Relaxed structures: HfVTe4

In HfVTe4, every V atom was replaced by Nb, Ta or W. Each began in the structure of HfVTe4, and the atoms and the lattice relaxed within its symmetry.

HfNbTe4 (P2/m), relaxed in rev-vdW-DF2 (VASP):
{"group": "P2/m", "cell": {"a": 6.559, "b": 3.787, "c": 6.716, "beta": 90.09}, "sites": [["Hf", "1e", 0.5, 0.5, 0], ["Nb", "1a", 0, 0, 0], ["Te", "2m", 0.3285, 0, 0.7278], ["Te", "2n", 0.1626, 0.5, 0.2689]]}

HfTaTe4 (P2/m), relaxed in rev-vdW-DF2 (VASP):
{"group": "P2/m", "cell": {"a": 6.575, "b": 3.795, "c": 6.749, "beta": 90.12}, "sites": [["Hf", "1e", 0.5, 0.5, 0], ["Ta", "1a", 0, 0, 0], ["Te", "2m", 0.3275, 0, 0.7303], ["Te", "2n", 0.1619, 0.5, 0.2659]]}

HfNbTe4 (P2/m), held on the lattice of HfVTe4, relaxed in rev-vdW-DF2 (VASP):
{"group": "P2/m", "cell": {"a": 6.552, "b": 3.79, "c": 6.613, "beta": 90.16}, "sites": [["Hf", "1f", 0, 0.5, 0.5], ["Nb", "1a", 0, 0, 0], ["Te", "2m", 0.2764, 0, 0.6726], ["Te", "2n", 0.2733, 0.5, 0.1633]]}
